Co7Zn6Ge2 (Fd-3m)

The starting structure is that of Ni7Zn6Ge2 (Fd-3m), with Ni replaced by Co.

Method
VASP relaxed the atoms and the lattice in PBE, with PBE PAW potentials (Co, Zn, Ge_d), a 520 eV cutoff, Gaussian smearing of 0.1 eV and 4×4×4 k-points along the computed cell's own vectors. The spins are collinear and spin–orbit coupling is left out, so no moment has an orbital part. An atom's moment is the part within a sphere round it, so the atoms' moments needn't add up to the cell's. In a test, such moments on V to Ni lay typically 0.2 to 0.4 μB from measured ordered moments. In a test, a search of spin orders like the one below ended with antiparallel spins for three in four known antiferromagnets, and with parallel ones for seven in eight ferromagnets.

Computing times, on virtual CPUs of a shared Intel Xeon server
Method | k-points | Work | Runs | Total CPU time
PBE (VASP) | 4×4×4 | 1 cell of 30 atoms, relaxed | 3 | 2.5 h
A total includes any relaxation, mostly from another method's geometry, and further runs for band edges, spin states, other properties or references, whose cells and meshes can differ.

The PBE formation energy is against the pure elements, each relaxed by the same method, and has no fitted corrections. In a test on known compounds, such values lay typically 0.05 eV per atom from measured enthalpies, and over 0.18 in one case of ten. It doesn't show whether the crystal is stable against other compounds.

Structure
The crystal is cubic (Fd-3m). Its 30-atom cell in JSON:
{"lattice_angstrom": [[0.0, 5.7207, 5.7207], [5.7207, 0.0, 5.7207], [5.7207, 5.7207, 0.0]], "species": ["Co", "Co", "Co", "Co", "Co", "Co", "Co", "Co", "Co", "Co", "Co", "Co", "Co", "Co", "Zn", "Zn", "Zn", "Zn", "Zn", "Zn", "Zn", "Zn", "Zn", "Zn", "Zn", "Zn", "Ge", "Ge", "Ge", "Ge"], "fractional": [[0.753, 0.247, 0.753], [0.003, 0.497, 0.497], [0.497, 0.003, 0.003], [0.003, 0.497, 0.003], [0.497, 0.497, 0.003], [0.003, 0.003, 0.497], [0.753, 0.753, 0.247], [0.247, 0.753, 0.753], [0.753, 0.247, 0.247], [0.247, 0.247, 0.753], [0.497, 0.003, 0.497], [0.247, 0.753, 0.247], [0.5, 0.5, 0.5], [0.75, 0.75, 0.75], [0.3755, 0.3755, 0.3755], [0.3764, 0.8745, 0.8745], [0.8745, 0.3764, 0.8745], [0.8745, 0.8745, 0.3764], [0.3755, 0.8736, 0.3755], [0.3755, 0.3755, 0.8736], [0.8736, 0.3755, 0.3755], [0.8745, 0.8745, 0.8745], [0.625, 0.625, 0.625], [0.125, 0.625, 0.625], [0.625, 0.125, 0.625], [0.625, 0.625, 0.125], [0.125, 0.125, 0.125], [0.625, 0.125, 0.125], [0.125, 0.625, 0.125], [0.125, 0.125, 0.625]]}

Spin moments in μB, in the same order of atoms:
PBE: −0.01 −0.01 −0.01 −0.01 −0.01 −0.01 −0.01 −0.01 −0.01 −0.01 −0.01 −0.01 0.53 0.53 0.00 0.00 0.00 0.00 0.00 0.00 0.00 0.00 −0.01 −0.01 −0.01 −0.01 0.00 0.00 0.00 0.00

Results
Net spin moment of the 30-atom cell: PBE gives 0.82 μB
Formation energy: PBE gives −0.046 eV/atom
Volume: PBE gives 12.48 Å³ per atom

In PBE the state given has parallel spins, and no gap or one of under 0.1 eV. Its spins started with sizes of 2.5 μB on Co. The crystal was first relaxed from a start with parallel spins, and one other pattern of signs was then tried at that geometry. The first state is the one given. The other had antiparallel spins that cancel, and lay within 1 meV per atom of Co of it, above or below. So small a difference leaves the true order open. The relaxation kept the symmetry of the atoms and their starting spins. Any distortions of under 0.02 Å were then averaged out.